Relaxed structures from a DFT study of As on In's site in InP (F-43m)

They can include metastable forms and reference structures, such as a clean host or a free molecule. Learned potentials proposed many of the starting structures, and made any amorphous part.

A periodic cell (AsIn26P27, charge +2), relaxed in r2SCAN+rVV10:
54
Lattice="-8.8286 0 8.8286 0 8.8286 8.8286 -8.8286 8.8286 0" pbc="T T T"
In -2.945 2.951 0.053
In -5.883 5.884 0.058
In -2.94 0.057 2.943
In -5.877 2.944 2.949
In -0.056 2.951 2.946
In -2.949 5.878 2.949
In -5.882 8.78 2.949
In -8.772 5.882 2.951
P -4.414 4.408 4.415
P -7.357 7.36 4.437
P -10.29 10.293 4.437
In -5.883 0.059 5.884
In -2.948 2.95 5.881
In -8.773 2.95 5.882
In -11.772 5.899 5.887
In -5.877 5.878 5.881
In -0.052 5.889 5.883
In -8.828 8.828 5.91
In -2.948 8.781 5.878
In -5.897 11.771 5.894
P -7.365 4.435 7.365
P -10.303 7.354 7.355
P -4.431 7.362 7.359
P -13.222 10.294 7.368
P -7.356 10.298 7.357
P -10.292 13.222 7.363
As -8.828 0.003 8.83
In -5.885 2.95 8.774
In -8.828 5.917 8.829
In -2.945 5.887 8.775
In -11.749 8.827 8.83
In -5.909 8.828 8.826
In -8.828 11.751 8.829
P -16.28 10.204 10.206
P -10.201 16.275 10.208
P -10.292 4.434 10.292
P -13.223 7.361 10.3
P -7.353 7.355 10.303
P -10.3 10.297 10.301
P -4.431 10.291 10.289
P -13.239 13.246 10.301
P -7.361 13.217 10.298
In -8.83 8.827 11.748
In -5.886 5.897 11.77
In -11.763 11.771 11.759
P -10.298 7.361 13.223
P -13.243 10.311 13.242
P -7.366 10.291 13.223
P -16.184 13.247 13.246
P -10.305 13.245 13.241
P -13.241 16.196 13.242
P -13.248 13.246 16.184
P -10.203 10.203 16.282
P -16.278 16.28 16.285

A periodic cell (AsIn26P27), relaxed in r2SCAN+rVV10:
54
Lattice="-8.8286 0 8.8286 0 8.8286 8.8286 -8.8286 8.8286 0" pbc="T T T"
In -2.901 2.915 0.055
In -0.028 2.935 2.932
In -5.902 3.029 2.929
In -3.008 0.032 3.015
P -4.408 4.456 4.422
P -7.379 7.374 4.415
P -10.317 10.326 4.44
In -5.811 0.03 5.824
In -8.775 2.914 5.927
In -2.918 3.019 5.908
In -11.756 5.865 5.901
In -5.884 5.931 5.884
In -2.89 8.806 5.939
In -8.835 8.856 5.896
P -13.214 10.327 7.339
P -7.345 4.442 7.363
P -10.298 7.364 7.359
P -4.415 7.366 7.388
P -7.358 10.316 7.369
P -10.276 13.311 7.382
In -5.894 2.936 8.799
In -8.822 5.912 8.834
In -11.761 8.856 8.823
In -5.887 8.857 8.845
In -8.825 11.805 8.833
In -11.79 14.73 8.884
As -8.789 17.54 8.868
P -16.265 10.271 10.216
P -10.292 4.443 10.312
P -13.238 7.372 10.279
P -7.346 7.365 10.312
P -10.287 10.315 10.3
P -4.436 10.327 10.334
P -13.261 13.203 10.312
P -7.374 13.315 10.282
P -10.407 16.238 10.391
In -14.737 8.828 11.746
In -11.771 5.929 11.775
In -8.812 8.857 11.773
In -11.771 11.763 11.79
In -14.718 14.702 11.768
In -8.884 14.739 11.79
P -10.266 7.365 13.245
P -7.322 10.325 13.225
P -16.173 13.202 13.225
P -13.223 10.26 13.263
P -10.285 13.194 13.286
P -13.235 16.136 13.251
In -14.695 11.762 14.715
In -17.599 14.73 14.698
P -16.09 16.238 16.085
P -13.198 13.192 16.201
P -10.168 10.215 16.321
In -14.692 14.737 17.604

A periodic cell (AsIn26P27, charge -2), relaxed in r2SCAN+rVV10:
54
Lattice="-8.8286 0 8.8286 0 8.8286 8.8286 -8.8286 8.8286 0" pbc="T T T"
In -5.955 3.082 2.883
In -3.052 0.102 3.019
P -7.441 7.42 4.339
P -4.452 4.51 4.376
P -10.331 10.408 4.403
In -5.793 0.075 5.781
In -5.933 6.004 5.836
In -8.869 8.896 5.85
In -2.946 3.087 5.875
P -7.394 4.47 7.29
P -10.319 7.402 7.337
P -13.242 10.404 7.319
P -4.435 7.392 7.36
P -7.38 10.325 7.356
P -10.3 13.37 7.353
As -0.527 7.971 8.342
P -9.112 1.406 8.561
In -5.928 3.044 8.792
In -8.846 5.918 8.808
In -5.912 8.834 8.831
In -11.802 8.899 8.793
In -8.864 11.834 8.793
In -3.094 5.863 8.892
P -16.352 10.414 10.138
P -13.308 7.423 10.227
P -7.422 13.373 10.231
P -10.359 4.484 10.278
P -7.345 7.335 10.309
P -10.293 10.322 10.283
P -4.468 10.357 10.287
P -13.257 13.142 10.377
P -10.582 16.216 10.399
In -8.848 3.062 11.739
In -11.812 6.015 11.74
In -14.772 8.939 11.717
In -8.817 8.834 11.752
In -14.685 14.711 11.79
In -8.976 14.761 11.751
In -11.766 11.697 11.888
P -10.28 7.393 13.24
P -7.358 10.346 13.202
P -16.095 13.159 13.241
P -10.238 13.147 13.332
P -13.197 16.16 13.266
P -13.12 10.118 13.365
In -8.737 5.885 14.592
In -14.593 11.697 14.721
In -11.746 14.652 14.732
In -8.903 11.518 14.938
In -11.312 8.904 15.175
P -16.073 16.235 15.951
P -13.139 13.145 16.246
In -14.715 14.757 17.516
In -11.538 11.535 17.604

A periodic cell (AsIn26P27, charge -2, atomic moments summing to 1 μB), relaxed in r2SCAN+rVV10:
54
Lattice="-8.8286 0 8.8286 0 8.8286 8.8286 -8.8286 8.8286 0" pbc="T T T"
In -5.918 3.077 2.912
In -3.043 0.113 3.048
In -8.918 5.942 2.986
P -4.407 4.493 4.421
P -7.374 7.397 4.418
P -10.305 10.392 4.441
In -5.776 0.113 5.791
In -2.898 3.079 5.929
In -11.765 5.872 5.892
In -5.901 5.945 5.905
In -8.846 8.883 5.884
P -7.348 4.416 7.362
P -10.296 7.374 7.36
P -4.415 7.395 7.383
P -7.361 10.349 7.37
P -13.211 10.394 7.353
P -10.265 13.393 7.393
In -14.666 5.941 8.741
In -8.824 5.886 8.833
In -11.769 8.884 8.812
In -8.823 11.864 8.834
In -2.983 5.944 8.927
In -5.88 8.883 8.853
In -14.816 11.7 8.894
As -8.781 16.793 8.878
P -16.388 10.088 10.091
P -10.294 4.415 10.311
P -13.233 7.396 10.284
P -7.35 7.373 10.309
P -10.284 10.349 10.298
P -4.435 10.392 10.317
P -13.282 13.193 10.299
P -7.376 13.386 10.281
P -10.522 16.218 10.522
In -14.789 8.897 11.691
In -17.59 11.697 11.668
In -11.748 5.945 11.76
In -8.802 8.884 11.781
In -11.792 11.782 11.808
In -14.709 14.703 11.776
P -10.271 7.396 13.248
P -7.339 10.39 13.227
P -16.186 13.193 13.204
P -13.236 16.178 13.25
P -13.229 10.24 13.256
P -10.28 13.185 13.303
In -14.677 11.782 14.694
In -17.556 14.774 14.679
In -11.67 8.893 14.818
In -8.877 11.684 14.841
P -15.959 16.219 15.971
P -13.181 13.184 16.206
P -10.057 10.058 16.434
In -11.646 11.685 17.61

A periodic cell (AsIn26P27, charge -4), relaxed in r2SCAN+rVV10:
54
Lattice="-8.8286 0 8.8286 0 8.8286 8.8286 -8.8286 8.8286 0" pbc="T T T"
In -3.058 0.172 2.946
P -4.433 4.499 4.395
P -7.389 7.43 4.369
P -10.311 10.414 4.381
In -5.874 0.142 5.776
In -8.862 8.903 5.846
In -2.939 3.042 5.89
In -5.88 6.011 5.876
In -9.121 2.822 6.338
P -7.372 4.516 7.32
P -10.324 7.414 7.33
P -7.365 10.348 7.348
P -13.271 10.404 7.34
P -10.304 13.333 7.348
P -4.38 7.43 7.369
In -11.311 2.825 8.538
In -8.817 5.969 8.836
In -11.808 8.899 8.797
In -5.839 8.91 8.845
In -8.845 11.843 8.814
As -8.896 16.253 8.805
In -6.035 2.974 8.858
In -3.013 5.906 8.879
P -16.526 10.22 9.957
P -4.367 10.495 10.196
P -10.331 4.521 10.286
P -13.285 7.427 10.271
P -7.332 7.438 10.322
P -10.304 10.342 10.294
P -13.301 13.174 10.316
P -7.401 13.374 10.259
P -10.605 16.103 10.563
In -8.789 2.985 11.621
In -14.864 9.008 11.62
In -5.945 11.877 11.719
In -5.871 5.907 11.773
In -11.775 6.013 11.782
In -8.808 8.908 11.824
In -8.935 14.734 11.842
In -11.81 11.764 11.851
P -16.15 13.18 13.186
P -13.246 16.259 13.226
P -10.279 7.424 13.285
P -13.174 10.157 13.31
P -7.451 10.483 13.3
P -10.276 13.165 13.334
In -8.756 5.908 14.649
In -14.623 11.765 14.678
In -11.796 14.712 14.68
In -11.389 9.027 15.093
P -15.951 16.131 15.928
P -13.144 13.173 16.209
P -9.455 9.587 17.048
In -14.645 14.733 17.549

A periodic cell (AsIn26P27, charge -3, atomic moments summing to 0.5 μB), relaxed in r2SCAN+rVV10:
54
Lattice="-8.8286 0 8.8286 0 8.8286 8.8286 -8.8286 8.8286 0" pbc="T T T"
In -3.097 0.151 2.967
P -7.433 7.414 4.348
P -4.463 4.503 4.365
P -10.343 10.405 4.391
In -5.852 0.139 5.741
In -8.874 8.897 5.843
In -2.952 3.086 5.873
In -5.92 5.996 5.853
P -7.395 4.48 7.307
P -10.33 7.405 7.329
P -7.386 10.335 7.346
P -13.258 10.405 7.314
P -10.312 13.381 7.346
P -4.421 7.393 7.368
As -9.202 16.565 8.471
P -9.049 1.189 8.613
In -5.94 3.042 8.8
In -8.839 5.937 8.815
In -11.812 8.896 8.79
In -5.886 8.867 8.828
In -8.873 11.846 8.786
In -3.103 5.866 8.91
P -13.306 7.411 10.23
P -16.316 10.385 10.169
P -4.426 10.447 10.202
P -7.443 13.404 10.216
P -10.347 4.485 10.262
P -7.346 7.38 10.308
P -10.307 10.334 10.277
P -13.273 13.14 10.385
P -10.613 16.197 10.445
In -8.854 3.048 11.718
In -11.798 5.995 11.74
In -14.746 8.935 11.742
In -5.981 11.913 11.68
In -8.825 8.864 11.774
In -14.699 14.731 11.782
In -8.999 14.762 11.765
In -11.784 11.698 11.901
P -10.278 7.385 13.24
P -7.445 10.437 13.236
P -16.094 13.143 13.214
P -13.231 16.217 13.248
P -10.258 13.162 13.333
P -13.102 10.096 13.387
In -8.735 5.868 14.564
In -14.585 11.699 14.706
In -11.779 14.672 14.707
In -9.054 11.557 15.089
In -11.201 8.855 15.276
P -16.041 16.205 15.893
P -13.152 13.164 16.231
In -11.387 11.563 17.429
In -14.718 14.759 17.493

A periodic cell (AsIn26P27, charge -1, atomic moments summing to 0.5 μB), relaxed in r2SCAN+rVV10:
54
Lattice="-8.8286 0 8.8286 0 8.8286 8.8286 -8.8286 8.8286 0" pbc="T T T"
As -8.46 8.368 0.358
In -5.918 3.026 2.912
In -8.884 5.918 2.969
P -4.424 4.467 4.403
P -7.372 7.386 4.416
P -10.334 10.333 4.411
In -2.936 3.022 5.888
In -5.898 5.932 5.89
In -8.849 8.868 5.876
P -7.372 4.43 7.339
P -10.314 7.37 7.342
P -13.241 10.338 7.324
P -4.413 7.388 7.362
P -7.369 10.33 7.354
P -10.296 13.324 7.363
In -5.922 2.947 8.803
In -14.68 5.912 8.778
In -8.839 5.901 8.819
In -11.778 8.869 8.807
In -5.892 8.863 8.83
In -8.837 11.825 8.82
In -2.981 5.924 8.877
P -10.316 4.426 10.287
P -13.236 7.384 10.286
P -7.364 7.371 10.296
P -16.193 10.277 10.281
P -10.303 10.331 10.289
P -4.44 10.359 10.292
P -13.268 13.209 10.301
P -7.382 13.328 10.276
P -10.428 16.199 10.42
In -8.851 2.939 11.731
In -11.762 5.931 11.761
In -5.903 5.878 11.759
In -14.698 8.857 11.784
In -8.828 8.864 11.768
In -3.033 8.873 11.796
In -11.778 11.783 11.799
P -10.293 7.387 13.249
P -7.367 10.361 13.221
P -16.188 13.207 13.221
P -13.259 16.167 13.231
P -13.195 10.271 13.291
P -10.284 13.205 13.288
In -5.859 8.88 14.628
In -8.78 5.926 14.684
In -14.687 11.782 14.709
In -11.781 14.701 14.704
In -11.66 8.89 14.828
In -8.883 11.699 14.806
P -16.055 16.199 16.067
P -13.195 13.201 16.202
P -10.077 10.124 16.412
In -11.681 11.696 17.606

A periodic cell (AsIn26P27, charge -1, atomic moments summing to 0.5 μB), relaxed in r2SCAN+rVV10:
54
Lattice="-8.8286 0 8.8286 0 8.8286 8.8286 -8.8286 8.8286 0" pbc="T T T"
In -2.754 2.761 0.015
In -5.901 3.003 2.93
In -2.966 0.037 2.988
P -7.416 7.415 4.348
P -4.438 4.487 4.392
P -10.309 10.381 4.4
In -5.897 6.008 5.838
In -5.835 0.029 5.864
In -2.955 3.03 5.872
In -11.738 5.831 5.915
In -8.856 8.882 5.858
P -7.363 4.503 7.3
P -10.313 7.399 7.345
P -13.253 10.379 7.346
P -10.306 13.316 7.349
P -4.412 7.418 7.351
P -7.37 10.32 7.352
As -0.637 8.085 8.206
P -9.152 1.51 8.511
In -5.911 3.061 8.8
In -8.84 5.925 8.815
In -3.058 5.87 8.85
In -5.909 8.835 8.826
In -11.797 8.884 8.805
In -8.859 11.805 8.8
P -16.38 10.436 10.108
P -13.307 7.415 10.246
P -10.353 4.509 10.301
P -7.345 7.346 10.309
P -10.301 10.319 10.292
P -4.431 10.3 10.306
P -7.382 13.272 10.274
P -10.414 16.171 10.325
P -13.248 13.201 10.361
In -14.817 8.925 11.671
In -8.852 3.068 11.751
In -11.817 6.012 11.767
In -8.825 8.833 11.752
In -11.774 11.732 11.845
In -14.688 14.737 11.796
In -8.88 14.698 11.777
P -10.298 7.415 13.25
P -7.346 10.299 13.231
P -16.118 13.206 13.244
P -13.207 10.192 13.279
P -10.248 13.147 13.327
P -13.193 16.167 13.286
In -8.796 5.876 14.612
In -14.637 11.732 14.715
In -8.826 11.585 14.896
In -11.483 9.011 14.997
P -16.152 16.177 16.088
P -13.148 13.145 16.237
In -14.699 14.694 17.606

A periodic cell (AsIn63P64), relaxed in r2SCAN+rVV10:
128
Lattice="-11.7714 0 11.7714 0 11.7714 11.7714 -11.7714 11.7714 0" pbc="T T T"
In -2.923 2.91 0.039
In -0.026 2.925 2.938
In -5.9 2.961 2.947
In -8.842 5.92 2.93
In -8.863 11.752 2.908
P -4.419 4.426 4.416
P -7.361 7.372 4.41
P -10.32 10.3 4.41
P -13.261 13.241 4.427
In -8.825 2.961 5.872
In -2.948 2.96 5.896
In -5.888 5.905 5.884
In -8.84 8.835 5.881
In -11.781 11.772 5.891
In -5.881 11.755 5.89
In -8.828 14.694 5.882
In -11.766 17.637 5.878
P -7.356 4.426 7.354
P -10.307 7.356 7.355
P -4.414 7.371 7.358
P -13.25 10.292 7.357
P -7.367 10.297 7.364
P -16.189 13.248 7.354
P -10.308 13.24 7.362
P -13.248 16.197 7.367
In -11.734 2.91 8.849
In -5.875 2.961 8.823
In -8.825 5.897 8.824
In -2.934 5.916 8.837
In -11.777 8.826 8.83
In -5.889 8.833 8.835
In -14.719 11.773 8.824
In -8.836 11.772 8.835
In -11.777 14.718 8.832
In -5.873 14.691 8.836
In -8.819 17.638 8.823
In -2.902 11.737 8.87
P -10.294 4.42 10.299
P -13.244 7.345 10.299
P -7.355 7.353 10.308
P -16.185 10.292 10.293
P -10.302 10.292 10.304
P -4.417 10.294 10.319
P -19.115 13.241 10.282
P -13.244 13.238 10.299
P -7.363 13.239 10.308
P -16.175 16.197 10.296
P -10.304 16.186 10.303
P -13.234 19.157 10.309
In -8.833 2.926 11.744
In -11.77 5.886 11.773
In -14.712 8.826 11.767
In -8.83 8.824 11.777
In -17.651 11.773 11.762
In -11.771 11.77 11.772
In -5.893 11.77 11.781
In -14.711 14.718 11.767
In -8.834 14.717 11.775
In -17.665 17.638 11.777
In -5.872 17.635 11.77
In -11.772 17.668 11.771
In -14.725 20.598 11.803
As -11.759 23.492 11.784
P -13.244 4.42 13.25
P -10.295 7.344 13.248
P -16.187 7.356 13.237
P -19.132 10.3 13.223
P -13.239 10.292 13.241
P -22.13 13.228 13.183
P -16.179 13.24 13.236
P -10.298 13.237 13.246
P -19.139 16.153 13.24
P -13.24 16.187 13.24
P -7.37 16.197 13.246
P -10.313 19.162 13.231
P -7.357 10.29 13.252
P -4.431 13.238 13.264
P -16.197 19.103 13.253
P -13.316 22.089 13.301
In -14.719 5.897 14.719
In -17.661 8.835 14.704
In -11.766 8.824 14.714
In -14.707 11.771 14.708
In -8.824 11.771 14.72
In -17.661 14.694 14.714
In -11.768 14.717 14.71
In -20.604 17.629 14.711
In -14.721 17.639 14.724
In -17.664 20.58 14.722
In -11.808 20.607 14.717
In -14.769 23.536 14.768
P -13.235 7.353 16.189
P -16.178 10.296 16.177
P -10.292 10.29 16.188
P -19.144 13.212 16.17
P -13.235 13.239 16.182
P -7.354 13.246 16.19
P -22.075 16.152 16.175
P -16.184 16.153 16.194
P -10.297 16.197 16.173
P -19.131 19.094 16.184
P -13.247 19.105 16.199
P -16.211 22.043 16.214
In -14.707 8.832 17.655
In -11.762 11.77 17.651
In -14.707 14.691 17.67
In -17.654 17.631 17.66
In -11.774 17.635 17.671
In -20.593 20.58 17.651
In -14.72 20.579 17.666
In -17.656 23.538 17.658
P -13.224 10.293 19.128
P -10.279 13.238 19.113
P -19.121 16.153 19.131
P -22.062 19.103 19.118
P -16.176 19.091 19.138
P -19.1 22.043 19.104
P -16.159 13.209 19.156
P -13.229 16.143 19.153
In -20.546 23.537 20.547
In -14.704 17.624 20.611
In -23.511 20.599 20.591
In -17.647 20.579 20.595
P -22.011 22.089 22
P -16.162 16.143 22.086
P -19.115 19.104 22.067
P -13.164 13.194 22.152
In -20.597 20.606 23.507

A periodic cell (AsIn63P64, charge +2), relaxed in r2SCAN+rVV10:
128
Lattice="-11.7714 0 11.7714 0 11.7714 11.7714 -11.7714 11.7714 0" pbc="T T T"
In -5.887 5.888 0.008
In -2.945 2.947 0.056
In -8.827 8.827 0.06
In -2.942 0.059 2.943
In -0.057 2.948 2.946
In -11.712 8.826 2.947
In -8.825 11.716 2.948
In -5.894 2.951 2.953
In -8.816 5.874 2.955
In -2.953 5.896 2.953
In -5.875 8.817 2.955
P -4.412 4.411 4.414
P -7.355 7.353 4.417
P -10.3 10.302 4.437
P -13.236 13.239 4.435
In -5.885 0.005 5.886
In -8.818 2.951 5.876
In -2.952 2.952 5.897
In -11.763 5.887 5.886
In -5.885 5.882 5.887
In -0.008 5.888 5.886
In -14.712 8.835 5.89
In -8.817 8.816 5.898
In -2.954 8.817 5.875
In -11.769 11.772 5.916
In -5.887 11.762 5.886
In -8.832 14.716 5.892
P -7.357 4.411 7.359
P -10.303 7.358 7.362
P -4.414 7.354 7.357
P -13.246 10.296 7.362
P -7.36 10.302 7.361
P -16.183 13.239 7.36
P -10.295 13.247 7.363
P -13.239 16.182 7.36
In -8.828 0.059 8.828
In -11.715 2.948 8.825
In -5.876 2.952 8.82
In -14.713 5.894 8.83
In -8.818 5.895 8.819
In -2.953 5.875 8.819
In -17.655 8.835 8.832
In -11.769 8.834 8.833
In -5.896 8.817 8.818
In -0.058 8.829 8.827
In -2.947 11.717 8.824
In -14.711 11.775 8.833
In -8.833 11.77 8.833
In -11.774 14.711 8.833
In -5.893 14.716 8.831
In -8.833 17.656 8.833
P -10.306 4.434 10.305
P -13.248 7.363 10.296
P -7.36 7.359 10.304
P -16.182 10.297 10.298
P -10.301 10.301 10.301
P -4.434 10.303 10.301
P -19.109 13.238 10.307
P -13.242 13.241 10.302
P -7.362 13.247 10.295
P -16.183 16.182 10.304
P -10.296 16.181 10.297
P -13.239 19.108 10.303
In -8.827 2.947 11.716
In -2.944 8.828 11.713
As -11.772 0.004 11.772
In -11.772 5.92 11.771
In -5.885 5.888 11.765
In -14.711 8.834 11.774
In -8.832 8.834 11.769
In -17.629 11.772 11.774
In -11.772 11.773 11.772
In -5.915 11.772 11.769
In -14.71 14.711 11.77
In -8.833 14.711 11.774
In -11.771 17.63 11.772
P -22.167 13.144 13.148
P -13.143 22.166 13.146
P -13.238 4.434 13.238
P -16.182 7.359 13.24
P -10.296 7.363 13.247
P -19.108 10.302 13.244
P -13.242 10.301 13.242
P -7.361 10.297 13.246
P -16.181 13.247 13.248
P -10.301 13.241 13.242
P -4.433 13.238 13.237
P -19.148 16.167 13.244
P -13.246 16.181 13.247
P -7.359 16.181 13.24
P -10.302 19.105 13.243
P -16.163 19.151 13.243
In -8.831 5.893 14.713
In -11.774 8.834 14.71
In -5.888 8.835 14.712
In -14.711 11.77 14.71
In -8.832 11.775 14.71
In -17.652 14.715 14.711
In -11.769 14.711 14.71
In -14.711 17.655 14.71
P -13.24 7.359 16.183
P -16.183 10.302 16.183
P -10.297 10.297 16.181
P -19.148 13.246 16.168
P -13.248 13.247 16.181
P -7.358 13.238 16.184
P -22.07 16.167 16.167
P -16.188 16.191 16.187
P -10.303 16.18 16.184
P -19.127 19.131 16.187
P -13.243 19.15 16.165
P -16.163 22.073 16.164
In -11.774 11.772 17.627
In -8.832 8.835 17.654
In -14.712 14.716 17.65
In -17.658 17.662 17.657
P -13.242 10.303 19.108
P -16.168 13.246 19.147
P -10.306 13.239 19.109
P -19.128 16.191 19.128
P -13.245 16.168 19.147
P -16.189 19.13 19.127
P -22.072 19.151 19.151
P -19.15 22.073 19.151
P -16.167 16.167 22.07
P -19.151 19.15 22.073
P -13.146 13.145 22.167
P -22.169 22.167 22.172

A periodic cell (AsIn63P64), relaxed in r2SCAN+rVV10:
128
Lattice="-11.7714 0 11.7714 0 11.7714 11.7714 -11.7714 11.7714 0" pbc="T T T"
In -8.833 8.822 0.016
In -5.88 2.931 2.947
In -2.94 5.879 2.944
In -11.756 8.821 2.941
In -5.881 8.823 2.944
In -14.697 11.767 2.929
In -8.826 11.763 2.946
In -11.767 14.71 2.943
P -4.415 4.411 4.417
P -7.357 7.354 4.414
P -10.299 10.296 4.419
P -13.239 13.237 4.412
In -8.824 2.931 5.89
In -5.884 5.886 5.887
In -8.827 8.824 5.891
In -2.94 8.825 5.886
In -11.775 11.764 5.89
In -5.886 11.77 5.885
In -14.717 14.705 5.884
In -8.83 14.705 5.888
In -11.77 17.652 5.89
P -7.355 4.411 7.356
P -10.299 7.35 7.358
P -4.412 7.355 7.36
P -13.244 10.289 7.358
P -7.355 10.296 7.359
P -16.187 13.232 7.356
P -10.302 13.234 7.36
P -13.243 16.175 7.355
In -8.827 5.88 8.831
In -11.771 8.82 8.831
In -5.885 8.825 8.832
In -0.011 8.823 8.835
In -20.616 11.768 8.847
In -14.715 11.76 8.828
In -8.829 11.764 8.831
In -2.948 11.77 8.823
In -17.659 14.704 8.826
In -11.774 14.706 8.83
In -5.888 14.707 8.832
In -14.719 17.641 8.825
In -8.83 17.651 8.832
P -10.3 4.408 10.302
P -13.242 7.349 10.301
P -7.354 7.351 10.302
P -16.185 10.289 10.299
P -10.299 10.291 10.302
P -4.413 10.299 10.302
P -19.131 13.237 10.304
P -13.243 13.232 10.3
P -7.358 13.233 10.305
P -16.189 16.175 10.299
P -10.3 16.175 10.301
P -13.246 19.111 10.298
In -11.769 5.88 11.773
In -14.713 8.82 11.773
In -8.826 8.82 11.774
In -2.937 8.822 11.761
In -17.654 11.764 11.768
In -11.771 11.761 11.773
In -5.887 11.764 11.777
In -20.6 14.71 11.776
In -14.714 14.706 11.77
In -8.828 14.706 11.775
In -11.771 17.646 11.772
In -17.653 17.652 11.774
In -5.89 17.654 11.772
P -13.241 4.408 13.243
P -16.185 7.35 13.244
P -10.297 7.349 13.246
P -19.125 10.296 13.244
P -13.241 10.291 13.245
P -7.354 10.289 13.247
P -22.065 13.233 13.249
P -16.184 13.233 13.241
P -10.299 13.232 13.244
P -4.408 13.237 13.24
P -19.125 16.181 13.245
P -13.242 16.175 13.243
P -7.352 16.173 13.246
P -16.178 19.126 13.241
P -10.295 19.108 13.249
P -13.219 22.061 13.225
In -11.769 8.82 14.716
In -14.712 11.763 14.714
In -8.826 11.76 14.717
In -17.655 14.705 14.713
In -11.768 14.706 14.715
In -20.597 17.648 14.718
In -8.821 17.638 14.722
In -14.711 17.651 14.714
In -17.651 20.59 14.717
P -13.241 7.351 16.189
P -16.185 10.296 16.187
P -10.296 10.289 16.188
P -19.128 13.238 16.186
P -13.238 13.233 16.185
P -7.354 13.232 16.188
P -22.07 16.181 16.19
P -16.184 16.179 16.184
P -10.297 16.174 16.191
P -19.127 19.122 16.188
P -13.238 19.126 16.18
P -16.176 22.067 16.178
In -11.766 11.764 17.656
In -14.711 14.706 17.655
In -17.657 17.646 17.659
In -11.771 17.654 17.654
In -20.598 20.59 17.663
In -14.714 20.591 17.654
In -17.656 23.529 17.659
P -13.241 10.299 19.129
P -16.189 13.242 19.125
P -10.303 13.238 19.134
P -19.131 16.178 19.131
P -13.244 16.185 19.123
P -22.075 19.126 19.137
P -16.187 19.122 19.128
P -19.137 22.068 19.14
In -11.776 14.717 20.597
In -14.715 17.651 20.6
In -17.661 20.59 20.601
P -13.253 13.245 22.059
P -16.192 16.185 22.07
P -19.136 19.127 22.077
P -22.092 22.063 22.096
As -11.778 11.777 23.539
In -14.717 14.716 23.537

A periodic cell (AsIn63P64, charge +1, atomic moments summing to 0.5 μB), relaxed in r2SCAN+rVV10:
128
Lattice="-11.7714 0 11.7714 0 11.7714 11.7714 -11.7714 11.7714 0" pbc="T T T"
As -0.001 0.001 0
In -2.938 2.936 0.042
In -5.879 5.878 -0.001
In -8.825 8.827 0.017
In -0.038 2.939 2.941
In -8.828 5.89 2.944
In -11.755 8.826 2.946
In -5.882 8.829 2.945
In -8.837 11.738 2.935
In -2.955 0.026 2.954
In -5.897 2.955 2.95
In -2.951 5.899 2.951
P -4.417 4.419 4.416
P -7.359 7.363 4.412
P -10.309 10.302 4.423
P -13.249 13.243 4.429
In -8.821 2.955 5.875
In -2.95 2.955 5.896
In -5.887 5.894 5.885
In -14.713 8.822 5.892
In -8.826 8.828 5.889
In -2.947 8.827 5.879
In -17.657 11.769 5.886
In -11.775 11.773 5.901
In -5.884 11.771 5.887
In -8.83 14.705 5.887
In -11.769 17.651 5.881
P -7.355 4.419 7.355
P -10.305 7.36 7.355
P -4.414 7.363 7.357
P -13.247 10.297 7.36
P -7.359 10.305 7.358
P -16.186 13.24 7.356
P -10.302 13.243 7.362
P -13.24 16.19 7.361
In -8.817 0.026 8.817
In -11.729 2.937 8.833
In -5.875 2.955 8.821
In -14.708 5.879 8.835
In -8.821 5.899 8.82
In -2.945 5.89 8.826
In -17.651 8.823 8.83
In -11.771 8.831 8.83
In -5.893 8.827 8.824
In -0.018 8.825 8.824
In -2.933 11.733 8.838
In -14.713 11.774 8.83
In -8.832 11.77 8.832
In -11.774 14.713 8.832
In -5.884 14.704 8.833
In -8.826 17.646 8.828
P -10.297 4.432 10.299
P -13.244 7.36 10.299
P -7.355 7.359 10.305
P -16.183 10.297 10.296
P -10.301 10.299 10.301
P -4.426 10.299 10.307
P -19.114 13.243 10.294
P -13.242 13.241 10.301
P -7.362 13.242 10.302
P -16.182 16.19 10.303
P -10.3 16.183 10.299
P -13.238 19.127 10.305
In -8.831 2.939 11.733
In -11.771 5.902 11.772
In -14.712 8.831 11.772
In -8.831 8.831 11.771
In -2.948 8.826 11.754
In -17.642 11.773 11.767
In -11.771 11.771 11.771
In -5.902 11.771 11.775
In -14.711 14.713 11.768
In -8.832 14.713 11.774
In -11.772 17.645 11.771
In -17.662 17.651 11.773
P -13.243 4.432 13.245
P -16.188 7.36 13.238
P -10.297 7.359 13.245
P -19.119 10.302 13.234
P -13.241 10.299 13.242
P -7.36 10.296 13.247
P -22.131 13.194 13.183
P -16.181 13.243 13.241
P -10.301 13.241 13.242
P -4.431 13.242 13.25
P -19.144 16.163 13.243
P -13.243 16.183 13.243
P -7.362 16.19 13.24
P -16.178 19.129 13.247
P -10.306 19.128 13.237
P -13.217 22.113 13.215
In -8.833 5.88 14.71
In -11.772 8.831 14.712
In -5.891 8.823 14.714
In -14.71 11.771 14.71
In -8.83 11.773 14.713
In -17.656 14.705 14.713
In -11.769 14.713 14.71
In -14.715 17.646 14.717
P -13.238 7.359 16.188
P -16.185 10.305 16.184
P -10.295 10.296 16.183
P -19.144 13.236 16.171
P -13.24 13.242 16.18
P -7.357 13.239 16.186
P -22.071 16.163 16.171
P -16.186 16.174 16.189
P -10.303 16.19 16.181
P -19.129 19.117 16.185
P -13.245 19.129 16.18
P -16.18 22.062 16.181
In -11.768 11.771 17.641
In -8.829 8.823 17.652
In -14.71 14.704 17.658
In -17.656 17.649 17.658
In -11.773 17.65 17.663
P -13.235 10.299 19.118
P -16.167 13.235 19.148
P -10.293 13.242 19.112
P -19.124 16.175 19.128
P -13.24 16.161 19.147
P -22.066 19.129 19.137
P -16.183 19.116 19.131
P -19.133 22.062 19.134
P -13.179 13.188 22.134
P -16.167 16.161 22.074
P -19.134 19.129 22.069
P -22.099 22.114 22.098
